Computed properties of WTiV2S8 (C2/m)

WTiV2S8 was derived from WTiV2O8 (C2/m; itself made from VO2 by substitution) by replacing O by S.

Structure relaxed by PBE in the program VASP. Also run on that structure: r2SCAN+rVV10 (VASP).

Computing times, on virtual CPUs of a shared server
Method | k-points | One run
PBE (VASP) | 5×5×6 | 3 min on 16 CPUs
r2SCAN+rVV10 (VASP) | 5×5×6 | 20 min on 8 CPUs
One run is the wall time to compute the 12-atom cell from scratch, at fixed geometry with those k-points, plus any analysis of its bands, orbitals and charges, which differs between methods.

The density of states is a broadened average over interpolated bands, and can be 20% or more from the value at the Fermi level itself. The formation energy's elemental references include the S8 molecule. The spins were started parallel, and another order may lie lower.

The crystal is monoclinic (C2/m). Its primitive cell in POSCAR format:
WTiV2S8
1.0
5.8347 -3.2599 0.0255
5.8347 3.2599 0.0255
-0.0631 0 5.8019
S Ti V W
8 1 2 1
Direct
0.8478 0.8478 0.7008
0.6496 0.6496 0.2957
0.6471 0.1473 0.21
0.3529 0.8527 0.79
0.3504 0.3504 0.7043
0.1522 0.1522 0.2992
0.1473 0.6471 0.21
0.8527 0.3529 0.79
0 0 0
0.5 0 0.5
0 0.5 0.5
0.5 0.5 0

Property | Method and value
Formation energy (eV/atom) | PBE gives −0.749
Spin moment per atom (μB) | PBE gives 0.09, r2SCAN+rVV10 gives 0.27
Volume per atom (Å³) | PBE gives 18.39
Density of states within 0.4 eV of E_F (states/eV per atom) | PBE gives 0.69, r2SCAN+rVV10 gives 0.52

It has no band gap in PBE, and the states at the Fermi level are mainly V d and S p.